BaNi2Ga2O7 (C2/c)

The starting structure is that of SrGa4O7 (C2/c), with the Ga on one of its sites replaced by Ni, and Sr replaced by Ba.

VASP relaxed the atoms and the lattice in PBE+U, with PBE PAW potentials (O, Ni_pv, Ga_d, Ba_sv_GW), a 520 eV cutoff, Gaussian smearing of 0.05 eV, U = 6.2 eV on Ni d and 3×3×4 k-points along the computed cell's own vectors. r2SCAN was run once at that geometry, with no U, from the same starting spins. The spins are collinear and spin–orbit coupling is left out, so no moment has an orbital part. An atom's moment is the part within a sphere round it, so the atoms' moments needn't add up to the cell's. In a test, such moments on V to Ni lay typically 0.2 to 0.4 μB from measured ordered moments. In a test, a search of spin orders like the one below ended with antiparallel spins for three in four known antiferromagnets, and with parallel ones for seven in eight ferromagnets.

Computing times, on virtual CPUs of a shared server
Method | k-points | Work | Runs | Total CPU time
PBE+U (VASP) | 3×3×4 | 1 cell of 24 atoms, relaxed | 16 | 14 h
r2SCAN (VASP) | 3×3×4 | 1 cell of 24 atoms, fixed geometry | 1 | 86 min
A total includes any relaxation, mostly from another method's geometry, and further runs for band edges, spin states, other properties or references, whose cells and meshes can differ.

The PBE+U formation energy is against the pure elements, each relaxed by the same method but with no U on Ni. It includes the fitted corrections of Wang et al. (2021) that the Materials Project uses: −0.687 eV for each O and −2.541 eV for each Ni. In a test on known compounds, such values lay typically 0.05 eV per atom from measured enthalpies, and over 0.18 in one case of ten. It doesn't show whether the crystal is stable against other compounds.

The crystal is monoclinic (C2/c). Its 24-atom cell in POSCAR format:
BaNi2Ga2O7
1.0
6.9024 -4.7317 0.0591
6.9024 4.7317 0.0591
-1.5395 0 5.6251
O Ni Ga Ba
14 4 4 2
Direct
0.9714 0.0286 0.75
0.0286 0.9714 0.25
0.121 0.6355 0.8313
0.3645 0.879 0.6687
0.879 0.3645 0.1687
0.6355 0.121 0.3313
0.6554 0.5885 0.5427
0.4115 0.3446 0.9573
0.2466 0.1271 0.1082
0.8729 0.7534 0.3918
0.7534 0.8729 0.8918
0.1271 0.2466 0.6082
0.5885 0.6554 0.0427
0.3446 0.4115 0.4573
0.2376 0.4169 0.704
0.5831 0.7624 0.796
0.7624 0.5831 0.296
0.4169 0.2376 0.204
0.9408 0.8176 0.7204
0.1824 0.0592 0.7796
0.8176 0.9408 0.2204
0.0592 0.1824 0.2796
0.6857 0.3143 0.75
0.3143 0.6857 0.25

Spin moments in μB, in the same order of atoms:
PBE+U: 0.00 0.00 0.19 0.19 −0.19 −0.19 −0.02 −0.02 −0.11 −0.11 0.11 0.11 0.02 0.02 2.05 2.05 −2.05 −2.05 0.01 0.01 −0.01 −0.01 −0.01 0.01
r2SCAN: 0.00 0.00 0.22 0.22 −0.22 −0.22 −0.01 −0.01 −0.13 −0.13 0.13 0.13 0.01 0.01 1.85 1.85 −1.85 −1.85 0.01 0.01 −0.01 −0.01 −0.01 0.01

Property | Method and value
Net spin moment of the 24-atom cell | PBE+U gives 0.00 μB, r2SCAN gives 0.00 μB
Formation energy | PBE+U gives −1.845 eV/atom
Volume | PBE+U gives 15.35 Å³ per atom

In PBE+U the state given has antiparallel spins that cancel, and a gap at the computed k-points. Its spins started with sizes of 3 μB on Ni. The crystal was first relaxed from a start with parallel spins, and two other patterns of signs were then tried at that geometry. The lower lay 74 meV per atom of Ni below the first state, so it was relaxed in its turn and is the one given. The first had parallel spins, with a net moment of 12.00 μB for this cell. An order that wasn't tried may lie lower. The relaxation kept the symmetry of the atoms and their starting spins. Any distortions of under 0.02 Å were then averaged out.